Relaxed structures: SnGe9

A uniaxial stress strained SnGe9 along [100]. Positive strain is tensile. Indices refer to the conventional cell of the ordered crystal (Imm2). On the cubic axes of the simpler crystal in which Ge and Sn aren't told apart, [100] is of the type <110>. The atoms and the rest of the lattice relaxed, so that the only stress is the imposed one.

SnGe9 (Imm2), +0.75% uniaxial strain along [100], relaxed in PBEsol (GPAW):
{"group": "Imm2", "cell": {"a": 4.111, "b": 20.401, "c": 5.753}, "sites": [["Ge", "2a", 0, 0, 0.9727], ["Ge", "4d", 0, 0.103, 0.7489], ["Ge", "4d", 0, 0.1998, 0.0072], ["Ge", "4d", 0, 0.297, 0.7508], ["Ge", "4d", 0, 0.3936, 0.0073], ["Sn", "2b", 0, 0.5, 0.7489]]}

SnGe9 (Imm2), +1.5% uniaxial strain along [100], relaxed in PBEsol (GPAW):
{"group": "Imm2", "cell": {"a": 4.142, "b": 20.395, "c": 5.735}, "sites": [["Ge", "2a", 0, 0, 0.0266], ["Ge", "4d", 0, 0.1029, 0.2516], ["Ge", "4d", 0, 0.1998, 0.9923], ["Ge", "4d", 0, 0.297, 0.2497], ["Ge", "4d", 0, 0.3937, 0.9921], ["Sn", "2b", 0, 0.5, 0.2519]]}

SnGe9 (Imm2), +2.25% uniaxial strain along [100], relaxed in PBEsol (GPAW):
{"group": "Imm2", "cell": {"a": 4.173, "b": 20.391, "c": 5.717}, "sites": [["Ge", "2a", 0, 0, 0.0259], ["Ge", "4d", 0, 0.1029, 0.2522], ["Ge", "4d", 0, 0.1998, 0.9918], ["Ge", "4d", 0, 0.2971, 0.2502], ["Ge", "4d", 0, 0.3937, 0.9915], ["Sn", "2b", 0, 0.5, 0.2526]]}

SnGe9 (Imm2), +2.25% uniaxial strain along [100], other dimensions held, relaxed in PBEsol (GPAW):
{"group": "Imm2", "cell": {"a": 4.173, "b": 20.41, "c": 5.77}, "sites": [["Ge", "2a", 0, 0, 0.026], ["Ge", "4d", 0, 0.103, 0.252], ["Ge", "4d", 0, 0.1998, 0.992], ["Ge", "4d", 0, 0.2971, 0.25], ["Ge", "4d", 0, 0.3937, 0.9917], ["Sn", "2b", 0, 0.5, 0.2527]]}
